Relaxed structures: Ca4AuAg2

In Ca4AuAg2, one Ag atom in 8 was replaced by Cu, Cd or Pt. All runs used one cell of 28 atoms, in which the atoms and the lattice relaxed.

Ca4AuAg2 (R-3m), relaxed in HSE06:
{"group": "R-3m", "cell": {"a": 5.242, "c": 25.737}, "sites": [["Ag", "6c", 0, 0, 0.2499], ["Au", "3a", 0, 0, 0], ["Ca", "6c", 0, 0, 0.1235], ["Ca", "6c", 0, 0, 0.3732]]}

Ca4AuAg2 (R-3m), relaxed in HSE12s:
{"group": "R-3m", "cell": {"a": 5.264, "c": 25.845}, "sites": [["Ag", "6c", 0, 0, 0.2497], ["Au", "3a", 0, 0, 0], ["Ca", "6c", 0, 0, 0.1234], ["Ca", "6c", 0, 0, 0.373]]}

Cu substituting for Ag in Ca4AuAg2 (R-3m), 1 in 8, relaxed in r2SCAN:
{"group": "R3m", "cell": {"a": 10.299, "c": 25.238}, "sites": [["Ag", "3a", 0, 0, 0.7494], ["Ag", "9b", 0.0002, 0.5001, 0.7501], ["Ag", "9b", 0.1667, 0.3334, 0.5833], ["Au", "3a", 0, 0, 0.9999], ["Au", "9b", 0.1674, 0.3349, 0.3337], ["Ca", "3a", 0, 0, 0.1246], ["Ca", "3a", 0, 0, 0.3703], ["Ca", "3a", 0, 0, 0.6252], ["Ca", "3a", 0, 0, 0.8763], ["Ca", "9b", 0.0031, 0.5015, 0.1239], ["Ca", "9b", 0.0088, 0.5044, 0.8773], ["Ca", "9b", 0.1667, 0.3335, 0.7069], ["Ca", "9b", 0.1683, 0.3365, 0.9596], ["Cu", "3a", 0, 0, 0.2495]]}

Cu substituting for Ag in Ca4AuAg2 (R-3m), 1 in 8, relaxed in PBEsol:
{"group": "R3m", "cell": {"a": 10.196, "c": 24.894}, "sites": [["Ag", "3a", 0, 0, 0.7487], ["Ag", "9b", 0, 0.5, 0.7495], ["Ag", "9b", 0.1668, 0.3336, 0.584], ["Au", "3a", 0, 0, 0.9998], ["Au", "9b", 0.1675, 0.335, 0.3337], ["Ca", "3a", 0, 0, 0.1248], ["Ca", "3a", 0, 0, 0.3709], ["Ca", "3a", 0, 0, 0.6247], ["Ca", "3a", 0, 0, 0.876], ["Ca", "9b", 0.003, 0.5015, 0.1242], ["Ca", "9b", 0.0082, 0.5041, 0.877], ["Ca", "9b", 0.1668, 0.3337, 0.7075], ["Ca", "9b", 0.1683, 0.3365, 0.9591], ["Cu", "3a", 0, 0, 0.2501]]}

Cu substituting for Ag in Ca4AuAg2 (R-3m), 1 in 8, relaxed in HSE06:
{"group": "R3m", "cell": {"a": 10.46, "c": 25.656}, "sites": [["Ag", "3a", 0, 0, 0.2505], ["Ag", "9b", 0, 0.5, 0.2499], ["Ag", "9b", 0.0001, 0.5001, 0.75], ["Au", "3a", 0, 0, 0.0002], ["Au", "9b", 0.0013, 0.5006, 0.9996], ["Ca", "3a", 0, 0, 0.1239], ["Ca", "3a", 0, 0, 0.3746], ["Ca", "3a", 0, 0, 0.6292], ["Ca", "3a", 0, 0, 0.8757], ["Ca", "9b", 0.0001, 0.5, 0.6264], ["Ca", "9b", 0.0021, 0.5011, 0.3736], ["Ca", "9b", 0.1681, 0.3362, 0.2093], ["Ca", "9b", 0.1702, 0.3404, 0.4562], ["Cu", "3a", 0, 0, 0.7504]]}

Cu substituting for Ag in Ca4AuAg2 (R-3m), 1 in 8, relaxed in HSE12s:
{"group": "R3m", "cell": {"a": 10.506, "c": 25.768}, "sites": [["Ag", "3a", 0, 0, 0.7497], ["Ag", "9b", 0.1667, 0.3333, 0.0836], ["Ag", "9b", 0.1667, 0.3334, 0.5831], ["Au", "3a", 0, 0, 0.9999], ["Au", "9b", 0.1672, 0.3343, 0.3337], ["Ca", "3a", 0, 0, 0.124], ["Ca", "3a", 0, 0, 0.3708], ["Ca", "3a", 0, 0, 0.6256], ["Ca", "3a", 0, 0, 0.8763], ["Ca", "9b", 0, 0.5, 0.3734], ["Ca", "9b", 0.0027, 0.5014, 0.1238], ["Ca", "9b", 0.0064, 0.5032, 0.8772], ["Ca", "9b", 0.1675, 0.335, 0.96], ["Cu", "3a", 0, 0, 0.2495]]}

Cd substituting for Ag in Ca4AuAg2 (R-3m), 1 in 8, relaxed in r2SCAN:
{"group": "R3m", "cell": {"a": 10.354, "c": 25.408}, "sites": [["Ag", "3a", 0, 0, 0.7509], ["Ag", "9b", 0, 0.5, 0.2497], ["Ag", "9b", 0.0004, 0.5002, 0.7504], ["Au", "3a", 0, 0, 0.0003], ["Au", "9b", 0.0025, 0.5013, 0.9991], ["Ca", "3a", 0, 0, 0.1227], ["Ca", "3a", 0, 0, 0.3755], ["Ca", "3a", 0, 0, 0.6286], ["Ca", "3a", 0, 0, 0.8769], ["Ca", "9b", 0.0012, 0.5006, 0.3729], ["Ca", "9b", 0.0026, 0.5013, 0.6274], ["Ca", "9b", 0.1679, 0.3358, 0.456], ["Ca", "9b", 0.1701, 0.3402, 0.2094], ["Cd", "3a", 0, 0, 0.2504]]}

Cd substituting for Ag in Ca4AuAg2 (R-3m), 1 in 8, relaxed in PBEsol:
{"group": "R3m", "cell": {"a": 10.247, "c": 25.067}, "sites": [["Ag", "3a", 0, 0, 0.7502], ["Ag", "9b", 0.0002, 0.5001, 0.2503], ["Ag", "9b", 0.0006, 0.5003, 0.7497], ["Au", "3a", 0, 0, 0.0004], ["Au", "9b", 0.0032, 0.5016, 0.9991], ["Ca", "3a", 0, 0, 0.1229], ["Ca", "3a", 0, 0, 0.3764], ["Ca", "3a", 0, 0, 0.628], ["Ca", "3a", 0, 0, 0.8765], ["Ca", "9b", 0.0013, 0.5006, 0.3735], ["Ca", "9b", 0.0033, 0.5016, 0.6269], ["Ca", "9b", 0.1681, 0.3361, 0.4563], ["Ca", "9b", 0.1702, 0.3404, 0.209], ["Cd", "3a", 0, 0, 0.2512]]}

Cd substituting for Ag in Ca4AuAg2 (R-3m), 1 in 8, relaxed in HSE06:
{"group": "R3m", "cell": {"a": 10.504, "c": 25.866}, "sites": [["Ag", "3a", 0, 0, 0.7512], ["Ag", "9b", 0.0003, 0.5001, 0.7504], ["Ag", "9b", 0.0003, 0.5001, 0.2497], ["Au", "3a", 0, 0, 0.0002], ["Au", "9b", 0.0027, 0.5013, 0.9991], ["Ca", "3a", 0, 0, 0.1228], ["Ca", "3a", 0, 0, 0.3755], ["Ca", "3a", 0, 0, 0.6287], ["Ca", "3a", 0, 0, 0.8767], ["Ca", "9b", 0.0011, 0.5005, 0.3731], ["Ca", "9b", 0.003, 0.5015, 0.6274], ["Ca", "9b", 0.168, 0.336, 0.4561], ["Ca", "9b", 0.1701, 0.3403, 0.2091], ["Cd", "3a", 0, 0, 0.25]]}

Cd substituting for Ag in Ca4AuAg2 (R-3m), 1 in 8, relaxed in HSE12s:
{"group": "R3m", "cell": {"a": 10.547, "c": 25.996}, "sites": [["Ag", "3a", 0, 0, 0.2486], ["Ag", "9b", 0.1668, 0.3335, 0.5827], ["Ag", "9b", 0.1668, 0.3336, 0.0838], ["Au", "3a", 0, 0, 0.9998], ["Au", "9b", 0.1679, 0.3358, 0.3342], ["Ca", "3a", 0, 0, 0.1232], ["Ca", "3a", 0, 0, 0.3711], ["Ca", "3a", 0, 0, 0.6247], ["Ca", "3a", 0, 0, 0.8773], ["Ca", "9b", 0.0027, 0.5013, 0.8773], ["Ca", "9b", 0.007, 0.5035, 0.1241], ["Ca", "9b", 0.1671, 0.3343, 0.9604], ["Ca", "9b", 0.1681, 0.3362, 0.7058], ["Cd", "3a", 0, 0, 0.7504]]}

Pt substituting for Ag in Ca4AuAg2 (R-3m), 1 in 8, relaxed in r2SCAN:
{"group": "R3m", "cell": {"a": 10.286, "c": 25.153}, "sites": [["Ag", "3a", 0, 0, 0.7484], ["Ag", "9b", 0.1669, 0.3338, 0.0829], ["Ag", "9b", 0.1671, 0.3341, 0.5837], ["Au", "3a", 0, 0, 0.9996], ["Au", "9b", 0.1707, 0.3415, 0.3354], ["Ca", "3a", 0, 0, 0.1269], ["Ca", "3a", 0, 0, 0.3676], ["Ca", "3a", 0, 0, 0.623], ["Ca", "3a", 0, 0, 0.8763], ["Ca", "9b", 0.0072, 0.5036, 0.1247], ["Ca", "9b", 0.0171, 0.5086, 0.8779], ["Ca", "9b", 0.1678, 0.3357, 0.7072], ["Ca", "9b", 0.1707, 0.3413, 0.9585], ["Pt", "3a", 0, 0, 0.2474]]}

Pt substituting for Ag in Ca4AuAg2 (R-3m), 1 in 8, relaxed in PBEsol:
{"group": "R3m", "cell": {"a": 10.184, "c": 24.815}, "sites": [["Ag", "3a", 0, 0, 0.7476], ["Ag", "9b", 0.167, 0.3341, 0.0823], ["Ag", "9b", 0.1672, 0.3344, 0.5845], ["Au", "3a", 0, 0, 0.9995], ["Au", "9b", 0.1707, 0.3413, 0.3353], ["Ca", "3a", 0, 0, 0.1269], ["Ca", "3a", 0, 0, 0.3681], ["Ca", "3a", 0, 0, 0.6226], ["Ca", "3a", 0, 0, 0.8759], ["Ca", "9b", 0.007, 0.5035, 0.125], ["Ca", "9b", 0.0165, 0.5083, 0.8775], ["Ca", "9b", 0.1678, 0.3356, 0.7078], ["Ca", "9b", 0.1706, 0.3411, 0.9581], ["Pt", "3a", 0, 0, 0.2478]]}

Pt substituting for Ag in Ca4AuAg2 (R-3m), 1 in 8, relaxed in HSE06:
{"group": "R3m", "cell": {"a": 10.431, "c": 25.535}, "sites": [["Ag", "3a", 0, 0, 0.7481], ["Ag", "9b", 0.1668, 0.3337, 0.0828], ["Ag", "9b", 0.1671, 0.3342, 0.5838], ["Au", "3a", 0, 0, 0.9995], ["Au", "9b", 0.1711, 0.3421, 0.3355], ["Ca", "3a", 0, 0, 0.1272], ["Ca", "3a", 0, 0, 0.3669], ["Ca", "3a", 0, 0, 0.6228], ["Ca", "3a", 0, 0, 0.876], ["Ca", "9b", 0.0084, 0.5042, 0.1249], ["Ca", "9b", 0.019, 0.5095, 0.8781], ["Ca", "9b", 0.1677, 0.3354, 0.7073], ["Ca", "9b", 0.171, 0.342, 0.9585], ["Pt", "3a", 0, 0, 0.2474]]}

Pt substituting for Ag in Ca4AuAg2 (R-3m), 1 in 8, relaxed in HSE12s:
{"group": "R3m", "cell": {"a": 10.471, "c": 25.628}, "sites": [["Ag", "3a", 0, 0, 0.7482], ["Ag", "9b", 0.1668, 0.3335, 0.0829], ["Ag", "9b", 0.1671, 0.3341, 0.5836], ["Au", "3a", 0, 0, 0.9996], ["Au", "9b", 0.1711, 0.3422, 0.3356], ["Ca", "3a", 0, 0, 0.1272], ["Ca", "3a", 0, 0, 0.3665], ["Ca", "3a", 0, 0, 0.6228], ["Ca", "3a", 0, 0, 0.8761], ["Ca", "9b", 0.0087, 0.5044, 0.1248], ["Ca", "9b", 0.0197, 0.5098, 0.8782], ["Ca", "9b", 0.1677, 0.3353, 0.7071], ["Ca", "9b", 0.171, 0.3421, 0.9586], ["Pt", "3a", 0, 0, 0.2473]]}
